Crystal record: CaMgLa2Ga8 (P-4m2)

CaMgLa2Ga8 was built from CaLaAl4 (F-43m) by replacing Al by Ga, then making a 1 + 1 superlattice of Ca and Mg (001) planes.

How was it computed?
The geometry is from r2SCAN (our DFT code, 500 eV cutoff) under symmetry constraints. Values from the hybrid HSE06 (our DFT code), PBEsol (our DFT code) and the machine-learned potential MACE-MPA-0 follow a separate relaxation.

Computing times, on virtual CPUs of a shared AMD EPYC server
Method | k-points | One run
r2SCAN (our DFT code) | 6×6×4 | 1.9 min on 1 CPU
r2SCAN (VASP) | 6×6×4 | not given
PBEsol (our DFT code) | 6×6×4 | 76 s on 1 CPU
r2SCAN+SOC (our DFT code) | 6×6×4 | 1.8 min on 4 CPUs
TM (VASP) | 6×6×4 | not given
HSE06 (our DFT code) | 6×6×4 | 90 s on 8 CPUs
HSE12 (our DFT code) | 6×6×4 | 1.7 min on 8 CPUs
MACE-MPA-0 | n/a | under 1 s on 1 CPU
One run is the wall time to compute the 12-atom cell from scratch, at fixed geometry with those k-points, plus any analysis of its bands, orbitals and charges, which differs between methods.

HSE06 tends to make a metal's bands too wide and its moments too large, so a GGA is often nearer to measurement. The density of states is a broadened average over interpolated bands, and can be 20% or more from the value at the Fermi level itself.

Where are the atoms?
Tetragonal, P-4m2 (No. 115), with a = 5.677 Å, c = 7.770 Å
Ga 4j (0, 0.247, 0.371), 4k (0.259, 1/2, 0.134)
Mg 1a (0, 0, 0)
Ca 1c (1/2, 1/2, 1/2)
La 2g (1/2, 0, 0.233)

What does the calculation predict?
Property | r2SCAN | HSE06 | PBEsol | MACE-MPA-0
Formation energy (eV/atom) | −0.426 | −0.435 | −0.436 | −0.420
Volume per atom (Å³) | 20.87 | 21.21 | 20.33 | 21.01
Bulk modulus (GPa) | n/a | n/a | 63 | n/a
Density of states within 0.4 eV of E_F (states/eV per atom) | 0.52 | 0.46 | 0.57 | n/a

It has no band gap in r2SCAN, and the states at the Fermi level are mainly Ga p and La d. It has none in HSE06 or HSE12 either.

What is known of its stability?
At 0 K, MACE-MPA-0 finds almost no stiffness against one strain.